Orthorhombic In5Au2SnSb from first principles

The starting structure is that of AuIn2 (Fm-3m), with 1/3 of the Au replaced by Sb and 1/6 of the In replaced by Sn in one ordered arrangement.

How was it computed?
Structure relaxed by PBEsol in the program VASP. Relaxed separately: the machine-learned potential PET-OMat-S and r2SCAN (VASP).

Computing times, on virtual CPUs of a shared Intel Xeon server
Method | k-points | One run
PBEsol (VASP) | 6×6×6 | 5.1 min on 1 CPU
OFR2 (VASP) | 6×6×6 | 2.6 min on 4 CPUs
r2SCAN (VASP) | 6×6×6 | 4.3 min on 4 CPUs
PET-OMat-S | n/a | under 1 s on 1 CPU
One run is the wall time to compute the 9-atom cell from scratch, at fixed geometry with those k-points, plus any analysis of its bands, orbitals and charges, which differs between methods.

The density of states is a broadened average over interpolated bands, and can be 20% or more from the value at the Fermi level itself.

What does the calculation predict?
Property | PBEsol | PET-OMat-S | r2SCAN
Formation energy (eV/atom) | −0.102 | −0.121 | −0.127
Volume per atom (Å³) | 25.90 | 27.67 | 26.51
Bulk modulus (GPa) | n/a | 42 | n/a
Density of states at E_F (states/eV per atom) | 0.41 | n/a | 0.38

It has no band gap in PBEsol.

What is known of its stability?
At 0 K, PET-OMat-S finds no imaginary vibration in a supercell of 72 atoms.

Where are the atoms?
The crystal is orthorhombic (Imm2). Its primitive cell in POSCAR format:
In5Au2SnSb
1.0
-5.0504 0 0
0 0 -6.6911
2.5252 -6.8977 -3.3456
In Sn Sb Au
5 1 1 2
Direct
0.5 0.2576 0
0.8238 0.4485 0.6475
0.1794 0.548 0.3588
0.8206 0.9068 0.6412
0.1762 0.096 0.3525
0.5 0.7438 0
0 0.9954 0
0.6667 0.3352 0.3335
0.3333 0.6686 0.6666